Relaxed structures: Co2NiSi6

The amount of As in Co2NiSi6 was varied, by putting it in place of one Si atom (next to 1 Co and 3 Ni) in cells of 36 and 9 atoms. In each cell the atoms and the lattice relaxed.

Co2NiSi6 (P-3m1), relaxed in r2SCAN (our DFT code):
{"group": "P-3m1", "cell": {"a": 3.76, "c": 9.264}, "sites": [["Co", "2d", "1/3", "2/3", 0.3322], ["Ni", "1a", 0, 0, 0], ["Si", "2c", 0, 0, 0.2546], ["Si", "2d", "1/3", "2/3", 0.0878], ["Si", "2d", "1/3", "2/3", 0.581]]}

Co2NiSi6 (P-3m1), relaxed in WC (GPAW):
{"group": "P-3m1", "cell": {"a": 3.773, "c": 9.288}, "sites": [["Co", "2d", "1/3", "2/3", 0.3322], ["Ni", "1a", 0, 0, 0], ["Si", "2c", 0, 0, 0.2547], ["Si", "2d", "1/3", "2/3", 0.0874], ["Si", "2d", "1/3", "2/3", 0.5813]]}

As substituting for Si (next to 1 Co and 3 Ni) in Co2NiSi6 (P-3m1), 4.17% As, relaxed in r2SCAN (our DFT code):
{"group": "P3m1", "cell": {"a": 7.547, "c": 9.274}, "sites": [["As", "1a", 0, 0, 0.0863], ["Co", "1a", 0, 0, 0.333], ["Co", "1c", "2/3", "1/3", 0.669], ["Co", "3d", 0.0007, 0.5004, 0.3331], ["Co", "3d", 0.1665, 0.3329, 0.6663], ["Ni", "1b", "1/3", "2/3", 0.0008], ["Ni", "3d", 0.3364, 0.1682, 0.9992], ["Si", "1a", 0, 0, 0.5809], ["Si", "1b", "1/3", "2/3", 0.2558], ["Si", "1b", "1/3", "2/3", 0.7424], ["Si", "1c", "2/3", "1/3", 0.4209], ["Si", "1c", "2/3", "1/3", 0.9122], ["Si", "3d", 0.0003, 0.5001, 0.0884], ["Si", "3d", 0.1667, 0.3334, 0.4184], ["Si", "3d", 0.1703, 0.3406, 0.9083], ["Si", "3d", 0.333, 0.1665, 0.7443], ["Si", "3d", 0.3399, 0.1699, 0.2596], ["Si", "3d", 0.5002, 0.0003, 0.5819]]}

As substituting for Si (next to 1 Co and 3 Ni) in Co2NiSi6 (P-3m1), 4.17% As, relaxed in PBEsol (our DFT code):
{"group": "P3m1", "cell": {"a": 7.547, "c": 9.277}, "sites": [["As", "1a", 0, 0, 0.0865], ["Co", "1a", 0, 0, 0.334], ["Co", "1c", "2/3", "1/3", 0.6686], ["Co", "3d", 0.0009, 0.5005, 0.3333], ["Co", "3d", 0.1664, 0.3329, 0.6662], ["Ni", "1b", "1/3", "2/3", 0.0011], ["Ni", "3d", 0.3372, 0.1686, 0.9988], ["Si", "1a", 0, 0, 0.5812], ["Si", "1b", "1/3", "2/3", 0.2557], ["Si", "1b", "1/3", "2/3", 0.7425], ["Si", "1c", "2/3", "1/3", 0.4207], ["Si", "1c", "2/3", "1/3", 0.9119], ["Si", "3d", 0.0001, 0.5001, 0.0884], ["Si", "3d", 0.1667, 0.3334, 0.4185], ["Si", "3d", 0.1701, 0.3402, 0.9086], ["Si", "3d", 0.3331, 0.1665, 0.7443], ["Si", "3d", 0.3394, 0.1697, 0.2593], ["Si", "3d", 0.5001, 0.0003, 0.5819]]}

As substituting for Si (next to 1 Co and 3 Ni) in Co2NiSi6 (P-3m1), 16.7% As, relaxed in r2SCAN (our DFT code):
9
Lattice="3.7954 0 0 -1.8977 3.2869 0 0 0 9.4865" pbc="T T T"
As 0 2.191 0.855
Si 0 0 2.6
Co 0 2.191 3.194
Si 1.898 1.096 4.006
Si 0 2.191 5.517
Co 1.898 1.096 6.291
Si 0 0 7.029
Si 1.898 1.096 8.516
Ni 0 0 9.425

As substituting for Si (next to 1 Co and 3 Ni) in Co2NiSi6 (P-3m1), 16.7% As, relaxed in PBEsol (our DFT code):
9
Lattice="3.7995 0 0 -1.8998 3.2905 0 0 0 9.4473" pbc="T T T"
As 0 2.194 0.845
Si 0 0 2.569
Co 0 2.194 3.183
Si 1.9 1.097 3.982
Si 0 2.194 5.498
Co 1.9 1.097 6.267
Si 0 0 7
Si 1.9 1.097 8.499
Ni 0 0 9.392

As substituting for Si (next to 1 Co and 3 Ni) in Co2NiSi6 (P-3m1), 16.7% As, relaxed in WC (GPAW):
9
Lattice="3.8106 0 0 -1.9053 3.3 0 0 0 9.5053" pbc="T T T"
As 0 2.2 0.851
Si 0 0 2.586
Co 0 2.2 3.206
Si 1.905 1.1 4.011
Si 0 2.2 5.53
Co 1.905 1.1 6.305
Si 0 0 7.046
Si 1.905 1.1 8.549
Ni 0 0 9.442
